Relaxed structures: LaSO

Films of LaSO with (110) faces were cut to different thicknesses. Each has the bulk's composition, and bare surfaces. The in-plane lattice was held at the bulk's, and all atoms relaxed.

The (110) surface of LaSO (Cmce), 13.4 Å film, relaxed in r2SCAN (VASP):
30
Lattice="5.9393 0 0 0 7.2618 0 0 0 25.4483" pbc="T T F"
S 5.035 5.064 6.377
La 2.968 2.862 6.718
O 4.353 1.369 7.405
O 1.62 1.307 7.465
S 0.632 4.673 7.77
La 3.01 6.85 8.2
La 0.01 1.702 9.079
S 3.685 3.997 9.34
O 4.462 0.025 9.991
O 1.504 7.246 10.056
S 2.201 3.363 10.668
La 0.007 5.611 10.882
La 2.968 0.488 11.854
S 5.201 2.738 12.043
O 4.456 6.082 12.688
O 1.483 6.056 12.761
S 0.738 2.139 13.405
La 2.971 4.388 13.594
La 5.932 6.527 14.566
S 3.738 1.513 14.78
O 4.436 4.892 15.392
O 1.477 4.851 15.458
S 2.254 0.879 16.108
La 5.929 3.174 16.369
La 2.93 5.288 17.248
S 5.307 0.203 17.678
O 1.586 3.507 18.043
O 4.32 3.569 17.983
La 2.971 2.014 18.731
S 0.905 7.074 19.071

The (110) surface of LaSO (Cmce), 13.4 Å film, relaxed in PBEsol (GPAW):
30
Lattice="5.8701 0 0 0 7.2092 0 0 0 25.4483" pbc="T T F"
S 4.989 4.956 6.568
La 2.917 2.818 6.747
O 4.301 1.336 7.449
O 1.574 1.278 7.498
S 0.726 4.588 7.892
La 2.963 6.784 8.245
La 0.001 1.692 9.129
S 3.601 3.963 9.323
O 4.413 0.007 10.018
O 1.471 7.191 10.072
S 2.205 3.298 10.759
La 0.008 5.543 10.899
La 2.933 0.485 11.862
S 5.086 2.705 12.074
O 4.413 6.035 12.697
O 1.457 6.015 12.752
S 0.784 2.136 13.374
La 2.937 4.356 13.586
La 5.862 6.507 14.549
S 3.665 1.543 14.689
O 1.457 4.834 15.43
O 4.399 4.859 15.377
S 2.269 0.878 16.126
La 5.869 3.149 16.32
La 2.907 5.266 17.203
S 5.144 0.253 17.556
O 1.569 3.505 18
O 4.296 3.563 17.95
La 2.953 2.022 18.701
S 0.882 7.094 18.88
